Relaxed structures: MnCoZn2

Hydrostatic pressure was applied to MnCoZn2. The atoms and the lattice relaxed at each pressure.

MnCoZn2 (I4/mmm), spin-polarized, relaxed in LDA (GPAW):
{"group": "I4/mmm", "cell": {"a": 3.608, "c": 7.153}, "sites": [["Co", "2b", 0, 0, 0.5], ["Mn", "2a", 0, 0, 0], ["Zn", "4d", 0, 0.5, 0.25]]}

MnCoZn2 (I4/mmm), at 6 GPa, spin-polarized, relaxed in PBEsol (VASP) (doubtful):
{"group": "I4/mmm", "cell": {"a": 3.6, "c": 7.274}, "sites": [["Co", "2b", 0, 0, 0.5], ["Mn", "2a", 0, 0, 0], ["Zn", "4d", 0, 0.5, 0.25]]}

MnCoZn2 (I4/mmm), at 6 GPa, spin-polarized, relaxed in r2SCAN (our DFT code):
{"group": "I4/mmm", "cell": {"a": 3.603, "c": 7.541}, "sites": [["Co", "2b", 0, 0, 0.5], ["Mn", "2a", 0, 0, 0], ["Zn", "4d", 0, 0.5, 0.25]]}

MnCoZn2 (I4/mmm), at 9 GPa, spin-polarized, relaxed in PBEsol (VASP):
{"group": "I4/mmm", "cell": {"a": 3.588, "c": 7.202}, "sites": [["Co", "2b", 0, 0, 0.5], ["Mn", "2a", 0, 0, 0], ["Zn", "4d", 0, 0.5, 0.25]]}

MnCoZn2 (I4/mmm), at 9 GPa, spin-polarized, relaxed in LDA (GPAW):
{"group": "I4/mmm", "cell": {"a": 3.563, "c": 7.002}, "sites": [["Co", "2b", 0, 0, 0.5], ["Mn", "2a", 0, 0, 0], ["Zn", "4d", 0, 0.5, 0.25]]}

MnCoZn2 (I4/mmm), at 9 GPa, spin-polarized, relaxed in r2SCAN (our DFT code):
{"group": "I4/mmm", "cell": {"a": 3.585, "c": 7.482}, "sites": [["Co", "2b", 0, 0, 0.5], ["Mn", "2a", 0, 0, 0], ["Zn", "4d", 0, 0.5, 0.25]]}
